Trigonal Nd3Fe5GeO14 from first principles

The starting structure is that of Nd3Ga5SiO14 (P3), with Ga replaced by Fe, and Si replaced by Ge.

VASP relaxed the atoms and the lattice in PBE+U, with PBE PAW potentials (O, Fe_pv, Ge_d, Nd_3), a 520 eV cutoff, Gaussian smearing of 0.05 eV, U = 5.3 eV on Fe d and 3×3×4 k-points along the computed cell's own vectors. r2SCAN was run once at that geometry, with no U, from the same starting spins. The spins are collinear and spin–orbit coupling is left out, so no moment has an orbital part. An atom's moment is the part within a sphere round it, so the atoms' moments needn't add up to the cell's. In a test, such moments on V to Ni lay typically 0.2 to 0.4 μB from measured ordered moments. In a test, a search of spin orders like the one below ended with antiparallel spins for three in four known antiferromagnets, and with parallel ones for seven in eight ferromagnets.

Computing times, on virtual CPUs of a shared server
Method | k-points | Work | Runs | Total CPU time
PBE+U (VASP) | 3×3×4 | 1 cell of 23 atoms, relaxed | 12 | 3.5 h
r2SCAN (VASP) | 3×3×4 | 1 cell of 23 atoms, fixed geometry | 1 | 38 min
A total includes any relaxation, mostly from another method's geometry, and further runs for band edges, spin states, other properties or references, whose cells and meshes can differ.

The 4f electrons of Nd are frozen in the core, as in Nd³⁺, so no computed moment includes theirs. By Hund's rules the free ion has 3.27 μB, from spin and orbit together, and a crystal's field can lower that. The PBE+U formation energy is against the pure elements, each relaxed by the same method but with no U on Fe. It includes the fitted corrections of Wang et al. (2021) that the Materials Project uses: −0.687 eV for each O and −2.256 eV for each Fe. In a test on known compounds, such values lay typically 0.05 eV per atom from measured enthalpies, and over 0.18 in one case of ten. It doesn't show whether the crystal is stable against other compounds.

Property | Method and value
Net spin moment of the 23-atom cell, without the 4f electrons of Nd | PBE+U gives 5.00 μB, r2SCAN gives 5.00 μB
Formation energy | PBE+U gives −2.458 eV/atom
Volume | PBE+U gives 13.15 Å³ per atom

In PBE+U the state given has antiparallel spins that don't cancel, and a gap at the computed k-points. Its spins started with sizes of 5 μB on Fe. The crystal was first relaxed from a start with parallel spins, and two other patterns of signs were then tried at that geometry. The lower lay 97 meV per atom of Fe below the first state, so it was relaxed in its turn and is the one given. The first had parallel spins, with a net moment of 25.00 μB for this cell. An order that wasn't tried may lie lower. The relaxation kept the symmetry of the atoms and their starting spins. Any distortions of under 0.02 Å were then averaged out.

The crystal is trigonal (P3). Its 23-atom cell in POSCAR format:
Nd3Fe5GeO14
1.0
8.1875 0 0
-4.0938 7.0906 0
0 0 5.2116
O Fe Ge Nd
14 5 1 3
Direct
0.6667 0.3333 0.1767
0 0 0.8066
0.5417 0.8423 0.7384
0.3005 0.4583 0.7384
0.1577 0.6995 0.7384
0.4339 0.5361 0.2199
0.1022 0.5661 0.2199
0.4639 0.8978 0.2199
0.7878 0.836 0.3053
0.0482 0.2122 0.3053
0.164 0.9518 0.3053
0.6975 0.557 0.6858
0.8595 0.3025 0.6858
0.443 0.1405 0.6858
0.1009 0.4431 0.5251
0.3422 0.8991 0.5251
0.5569 0.6578 0.5251
0.3333 0.6667 0.005
0.6667 0.3333 0.5381
0 0 0.469
0.7512 0.0853 0.0269
0.3341 0.2488 0.0269
0.9147 0.6659 0.0269

Spin moments in μB, without the 4f electrons of Nd, in the same order of atoms:
PBE+U: −0.14 0.00 0.10 0.10 0.10 0.04 0.04 0.04 0.07 0.07 0.07 −0.02 −0.02 −0.02 4.24 4.24 4.24 −4.24 −4.14 0.01 0.02 0.02 0.02
r2SCAN: −0.19 0.00 0.13 0.13 0.13 0.06 0.06 0.06 0.08 0.08 0.08 −0.02 −0.02 −0.02 4.03 4.03 4.03 −4.02 −3.88 0.01 0.02 0.02 0.02